Relaxed structures: SnSiGe2

A uniaxial stress strained SnSiGe2 along [010]. Positive strain is tensile. Indices refer to the conventional cell of the ordered crystal (Pm). On the hexagonal axes of the simpler crystal in which Ge and Si aren't told apart, [010] is of the type <11-20>. The atoms and the rest of the lattice relaxed, so that the only stress is the imposed one.

SnSiGe2 (Pm), relaxed in r2SCAN+SOC (our DFT code):
{"group": "Pm", "cell": {"a": 7.156, "b": 4.132, "c": 7.168, "beta": 109.43}, "sites": [["Ge", "1a", 0.6233, 0, 0.8705], ["Ge", "1a", 0.999, 0, 0.9837], ["Ge", "1b", 0.0062, 0.5, 0.5193], ["Ge", "1b", 0.4907, 0.5, 0.9849], ["Si", "1a", 0.5053, 0, 0.5155], ["Si", "1b", 0.1247, 0.5, 0.8732], ["Sn", "1a", 0.1283, 0, 0.376], ["Sn", "1b", 0.6226, 0.5, 0.377]]}

SnSiGe2 (Pm), relaxed in OFR2 (VASP):
{"group": "Pm", "cell": {"a": 7.113, "b": 4.106, "c": 7.127, "beta": 109.43}, "sites": [["Ge", "1a", 0.6236, 0, 0.8711], ["Ge", "1a", 0.9988, 0, 0.9834], ["Ge", "1b", 0.0061, 0.5, 0.5193], ["Ge", "1b", 0.4911, 0.5, 0.9852], ["Si", "1a", 0.5051, 0, 0.5156], ["Si", "1b", 0.125, 0.5, 0.8736], ["Sn", "1a", 0.1278, 0, 0.3752], ["Sn", "1b", 0.6225, 0.5, 0.3767]]}

SnSiGe2 (Pm), -1% uniaxial strain along [010], relaxed in r2SCAN (our DFT code):
{"group": "Pm", "cell": {"a": 7.176, "b": 4.091, "c": 7.188, "beta": 109.6}, "sites": [["Ge", "1a", 0.6237, 0, 0.8702], ["Ge", "1a", 0.9988, 0, 0.9841], ["Ge", "1b", 0.0056, 0.5, 0.5199], ["Ge", "1b", 0.4904, 0.5, 0.9849], ["Si", "1a", 0.5049, 0, 0.516], ["Si", "1b", 0.1249, 0.5, 0.873], ["Sn", "1a", 0.1287, 0, 0.3757], ["Sn", "1b", 0.623, 0.5, 0.3763]]}

SnSiGe2 (Pm), -1% uniaxial strain along [010], relaxed in PBEsol (our DFT code):
{"group": "Pm", "cell": {"a": 7.17, "b": 4.083, "c": 7.176, "beta": 109.64}, "sites": [["Ge", "1a", 0.6241, 0, 0.871], ["Ge", "1a", 0.9987, 0, 0.9835], ["Ge", "1b", 0.0055, 0.5, 0.5203], ["Ge", "1b", 0.4899, 0.5, 0.9844], ["Si", "1a", 0.5049, 0, 0.5164], ["Si", "1b", 0.1254, 0.5, 0.8738], ["Sn", "1a", 0.129, 0, 0.375], ["Sn", "1b", 0.6226, 0.5, 0.3756]]}

SnSiGe2 (Pm), -1% uniaxial strain along [010], relaxed in HSE06 (our DFT code):
{"group": "Pm", "cell": {"a": 7.173, "b": 4.092, "c": 7.186, "beta": 109.58}, "sites": [["Ge", "1a", 0.6236, 0, 0.8702], ["Ge", "1a", 0.9988, 0, 0.9843], ["Ge", "1b", 0.0056, 0.5, 0.5195], ["Ge", "1b", 0.4905, 0.5, 0.9852], ["Si", "1a", 0.5047, 0, 0.5154], ["Si", "1b", 0.125, 0.5, 0.8732], ["Sn", "1a", 0.1288, 0, 0.3757], ["Sn", "1b", 0.6229, 0.5, 0.3765]]}

SnSiGe2 (Pm), +1% uniaxial strain along [010], relaxed in r2SCAN (our DFT code):
{"group": "Pm", "cell": {"a": 7.138, "b": 4.174, "c": 7.151, "beta": 109.25}, "sites": [["Ge", "1a", 0.623, 0, 0.8707], ["Ge", "1a", 0.9992, 0, 0.9835], ["Ge", "1b", 0.0066, 0.5, 0.5189], ["Ge", "1b", 0.4909, 0.5, 0.9846], ["Si", "1a", 0.5058, 0, 0.5151], ["Si", "1b", 0.1244, 0.5, 0.8733], ["Sn", "1a", 0.1279, 0, 0.3765], ["Sn", "1b", 0.6222, 0.5, 0.3775]]}

SnSiGe2 (Pm), +1% uniaxial strain along [010], relaxed in PBEsol (our DFT code):
{"group": "Pm", "cell": {"a": 7.126, "b": 4.165, "c": 7.135, "beta": 109.26}, "sites": [["Ge", "1a", 0.6233, 0, 0.8716], ["Ge", "1a", 0.9993, 0, 0.9829], ["Ge", "1b", 0.0067, 0.5, 0.5192], ["Ge", "1b", 0.4906, 0.5, 0.9839], ["Si", "1a", 0.506, 0, 0.5154], ["Si", "1b", 0.1246, 0.5, 0.8743], ["Sn", "1a", 0.1279, 0, 0.376], ["Sn", "1b", 0.6217, 0.5, 0.3768]]}

SnSiGe2 (Pm), +1% uniaxial strain along [010], relaxed in HSE06 (our DFT code):
{"group": "Pm", "cell": {"a": 7.137, "b": 4.175, "c": 7.15, "beta": 109.22}, "sites": [["Ge", "1a", 0.6229, 0, 0.8706], ["Ge", "1a", 0.9993, 0, 0.9837], ["Ge", "1b", 0.0066, 0.5, 0.5185], ["Ge", "1b", 0.491, 0.5, 0.9849], ["Si", "1a", 0.5056, 0, 0.5145], ["Si", "1b", 0.1245, 0.5, 0.8735], ["Sn", "1a", 0.128, 0, 0.3765], ["Sn", "1b", 0.6221, 0.5, 0.3777]]}

SnSiGe2 (Pm), +2% uniaxial strain along [010], relaxed in r2SCAN (our DFT code):
{"group": "Pm", "cell": {"a": 7.119, "b": 4.215, "c": 7.133, "beta": 109.06}, "sites": [["Ge", "1a", 0.6228, 0, 0.871], ["Ge", "1a", 0.9995, 0, 0.9831], ["Ge", "1b", 0.0071, 0.5, 0.5184], ["Ge", "1b", 0.4911, 0.5, 0.9844], ["Si", "1a", 0.5062, 0, 0.5148], ["Si", "1b", 0.1242, 0.5, 0.8735], ["Sn", "1a", 0.1274, 0, 0.3768], ["Sn", "1b", 0.6217, 0.5, 0.378]]}

SnSiGe2 (Pm), +2% uniaxial strain along [010], relaxed in PBEsol (our DFT code):
{"group": "Pm", "cell": {"a": 7.104, "b": 4.207, "c": 7.115, "beta": 109.07}, "sites": [["Ge", "1a", 0.6229, 0, 0.8719], ["Ge", "1a", 0.9996, 0, 0.9825], ["Ge", "1b", 0.0073, 0.5, 0.5187], ["Ge", "1b", 0.4909, 0.5, 0.9837], ["Si", "1a", 0.5065, 0, 0.515], ["Si", "1b", 0.1243, 0.5, 0.8745], ["Sn", "1a", 0.1274, 0, 0.3763], ["Sn", "1b", 0.6212, 0.5, 0.3774]]}

SnSiGe2 (Pm), +2% uniaxial strain along [010], relaxed in r2SCAN+SOC (our DFT code):
{"group": "Pm", "cell": {"a": 7.119, "b": 4.214, "c": 7.13, "beta": 109.06}, "sites": [["Ge", "1a", 0.6228, 0, 0.8711], ["Ge", "1a", 0.9995, 0, 0.9831], ["Ge", "1b", 0.007, 0.5, 0.5183], ["Ge", "1b", 0.4911, 0.5, 0.9844], ["Si", "1a", 0.5062, 0, 0.5147], ["Si", "1b", 0.1243, 0.5, 0.8735], ["Sn", "1a", 0.1274, 0, 0.3768], ["Sn", "1b", 0.6217, 0.5, 0.378]]}

SnSiGe2 (Pm), +2% uniaxial strain along [010], relaxed in OFR2 (VASP):
{"group": "Pm", "cell": {"a": 7.069, "b": 4.187, "c": 7.085, "beta": 109.02}, "sites": [["Ge", "1a", 0.6226, 0, 0.8715], ["Ge", "1a", 0.9989, 0, 0.9827], ["Ge", "1b", 0.0075, 0.5, 0.5184], ["Ge", "1b", 0.4916, 0.5, 0.9848], ["Si", "1a", 0.5061, 0, 0.5146], ["Si", "1b", 0.1244, 0.5, 0.8742], ["Sn", "1a", 0.1269, 0, 0.3759], ["Sn", "1b", 0.6219, 0.5, 0.3778]]}

SnSiGe2 (Pm), +2% uniaxial strain along [010], relaxed in HSE06 (our DFT code):
{"group": "Pm", "cell": {"a": 7.118, "b": 4.216, "c": 7.131, "beta": 109.04}, "sites": [["Ge", "1a", 0.6226, 0, 0.8709], ["Ge", "1a", 0.9995, 0, 0.9834], ["Ge", "1b", 0.007, 0.5, 0.518], ["Ge", "1b", 0.4913, 0.5, 0.9847], ["Si", "1a", 0.506, 0, 0.5142], ["Si", "1b", 0.1243, 0.5, 0.8737], ["Sn", "1a", 0.1276, 0, 0.377], ["Sn", "1b", 0.6217, 0.5, 0.3782]]}

SnSiGe2 (Pm), +2% uniaxial strain along [010], other dimensions held, relaxed in r2SCAN (our DFT code):
{"group": "Pm", "cell": {"a": 7.157, "b": 4.215, "c": 7.17, "beta": 109.43}, "sites": [["Ge", "1a", 0.6229, 0, 0.8708], ["Ge", "1a", 0.9997, 0, 0.9832], ["Ge", "1b", 0.0069, 0.5, 0.5183], ["Ge", "1b", 0.4913, 0.5, 0.9845], ["Si", "1a", 0.5059, 0, 0.5148], ["Si", "1b", 0.1244, 0.5, 0.8733], ["Sn", "1a", 0.1273, 0, 0.3769], ["Sn", "1b", 0.6216, 0.5, 0.3782]]}

SnSiGe2 (Pm), +2% uniaxial strain along [010], other dimensions held, relaxed in PBEsol (our DFT code):
{"group": "Pm", "cell": {"a": 7.148, "b": 4.207, "c": 7.156, "beta": 109.45}, "sites": [["Ge", "1a", 0.6231, 0, 0.8717], ["Ge", "1a", 0.9997, 0, 0.9825], ["Ge", "1b", 0.007, 0.5, 0.5186], ["Ge", "1b", 0.491, 0.5, 0.9838], ["Si", "1a", 0.5062, 0, 0.5151], ["Si", "1b", 0.1245, 0.5, 0.8742], ["Sn", "1a", 0.1274, 0, 0.3764], ["Sn", "1b", 0.6212, 0.5, 0.3776]]}

SnSiGe2 (Pm), +2% uniaxial strain along [010], other dimensions held, relaxed in HSE06 (our DFT code):
{"group": "Pm", "cell": {"a": 7.155, "b": 4.216, "c": 7.168, "beta": 109.41}, "sites": [["Ge", "1a", 0.6228, 0, 0.8707], ["Ge", "1a", 0.9997, 0, 0.9835], ["Ge", "1b", 0.0068, 0.5, 0.518], ["Ge", "1b", 0.4914, 0.5, 0.9848], ["Si", "1a", 0.5057, 0, 0.5142], ["Si", "1b", 0.1245, 0.5, 0.8735], ["Sn", "1a", 0.1275, 0, 0.3771], ["Sn", "1b", 0.6215, 0.5, 0.3783]]}
